Relaxed structures: CaWS4

In CaWS4, every Ca atom was replaced by Mg, Zn, Sr or Ba. Each began in the structure of CaWS4, and the atoms and the lattice relaxed within its symmetry.

CaWS4 (I41/a), relaxed in HSE06 (our DFT code):
{"group": "I4_1/a", "origin": 2, "cell": {"a": 6.198, "c": 15.386}, "sites": [["Ca", "4a", 0, 0.25, 0.125], ["S", "16f", 0.1374, 0.4888, 0.2967], ["W", "4b", 0, 0.25, 0.625]]}

CaWS4 (I41/a), relaxed in vdW-DF3-opt1 (Quantum ESPRESSO):
{"group": "I4_1/a", "origin": 2, "cell": {"a": 6.161, "c": 14.765}, "sites": [["Ca", "4a", 0, 0.25, 0.125], ["S", "16f", 0.1387, 0.4843, 0.2933], ["W", "4b", 0, 0.25, 0.625]]}

CaWS4 (I41/a), relaxed in r2SCAN+SOC (our DFT code):
{"group": "I4_1/a", "origin": 2, "cell": {"a": 6.226, "c": 15.112}, "sites": [["Ca", "4a", 0, 0.25, 0.125], ["S", "16f", 0.138, 0.4886, 0.2955], ["W", "4b", 0, 0.25, 0.625]]}

CaWS4 (I41/a), relaxed in PBE0+SOC (our DFT code):
{"group": "I4_1/a", "origin": 2, "cell": {"a": 6.194, "c": 15.393}, "sites": [["Ca", "4a", 0, 0.25, 0.125], ["S", "16f", 0.1375, 0.4889, 0.2968], ["W", "4b", 0, 0.25, 0.625]]}

SrWS4 (I41/a), relaxed in HSE06 (our DFT code):
{"group": "I4_1/a", "origin": 2, "cell": {"a": 6.355, "c": 15.822}, "sites": [["S", "16f", 0.1253, 0.494, 0.2974], ["Sr", "4a", 0, 0.25, 0.125], ["W", "4b", 0, 0.25, 0.625]]}

SrWS4 (I41/a), relaxed in r2SCAN (our DFT code):
{"group": "I4_1/a", "origin": 2, "cell": {"a": 6.375, "c": 15.623}, "sites": [["S", "16f", 0.1265, 0.4941, 0.2964], ["Sr", "4a", 0, 0.25, 0.125], ["W", "4b", 0, 0.25, 0.625]]}

SrWS4 (I41/a), relaxed in PBE0+SOC (our DFT code):
{"group": "I4_1/a", "origin": 2, "cell": {"a": 6.352, "c": 15.805}, "sites": [["S", "16f", 0.1254, 0.0059, 0.2973], ["Sr", "4a", 0, 0.25, 0.125], ["W", "4b", 0, 0.25, 0.625]]}

BaWS4 (I41/a), relaxed in HSE06 (our DFT code):
{"group": "I4_1/a", "origin": 2, "cell": {"a": 6.504, "c": 16.454}, "sites": [["Ba", "4a", 0, 0.25, 0.125], ["S", "16f", 0.1101, 0.4966, 0.2993], ["W", "4b", 0, 0.25, 0.625]]}

BaWS4 (I41/a), relaxed in PBEsol (our DFT code):
{"group": "I4_1/a", "origin": 2, "cell": {"a": 6.39, "c": 16.143}, "sites": [["Ba", "4a", 0, 0.25, 0.125], ["S", "16f", 0.1087, 0.4905, 0.2973], ["W", "4b", 0, 0.25, 0.625]]}

BaWS4 (I41/a), relaxed in vdW-DF3-opt1 (Quantum ESPRESSO):
{"group": "I4_1/a", "origin": 2, "cell": {"a": 6.414, "c": 16.126}, "sites": [["Ba", "4a", 0, 0.25, 0.125], ["S", "16f", 0.1108, 0.0083, 0.297], ["W", "4b", 0, 0.25, 0.625]]}

BaWS4 (I41/a), relaxed in r2SCAN+SOC (our DFT code):
{"group": "I4_1/a", "origin": 2, "cell": {"a": 6.516, "c": 16.301}, "sites": [["Ba", "4a", 0, 0.25, 0.125], ["S", "16f", 0.1112, 0.4969, 0.2984], ["W", "4b", 0, 0.25, 0.625]]}

BaWS4 (I41/a), relaxed in PBE0+SOC (our DFT code):
{"group": "I4_1/a", "origin": 2, "cell": {"a": 6.5, "c": 16.432}, "sites": [["Ba", "4a", 0, 0.25, 0.125], ["S", "16f", 0.1103, 0.4967, 0.2992], ["W", "4b", 0, 0.25, 0.625]]}

SrWS4 (I41/a), held on the lattice of CaWS4, relaxed in HSE06 (our DFT code):
{"group": "I4_1/a", "origin": 2, "cell": {"a": 6.198, "c": 15.391}, "sites": [["S", "16f", 0.1271, 0.4895, 0.2949], ["Sr", "4a", 0, 0.25, 0.125], ["W", "4b", 0, 0.25, 0.625]]}

SrWS4 (I41/a), held on the lattice of CaWS4, relaxed in PBEsol (our DFT code):
{"group": "I4_1/a", "origin": 2, "cell": {"a": 6.141, "c": 14.842}, "sites": [["S", "16f", 0.1305, 0.487, 0.2921], ["Sr", "4a", 0, 0.25, 0.125], ["W", "4b", 0, 0.25, 0.625]]}

SrWS4 (I41/a), held on the lattice of CaWS4, relaxed in r2SCAN (our DFT code):
{"group": "I4_1/a", "origin": 2, "cell": {"a": 6.227, "c": 15.109}, "sites": [["S", "16f", 0.1298, 0.0096, 0.2938], ["Sr", "4a", 0, 0.25, 0.125], ["W", "4b", 0, 0.25, 0.625]]}

SrWS4 (I41/a), held on the lattice of CaWS4, relaxed in PBE0+SOC (our DFT code):
{"group": "I4_1/a", "origin": 2, "cell": {"a": 6.194, "c": 15.396}, "sites": [["S", "16f", 0.1272, 0.4896, 0.295], ["Sr", "4a", 0, 0.25, 0.125], ["W", "4b", 0, 0.25, 0.625]]}
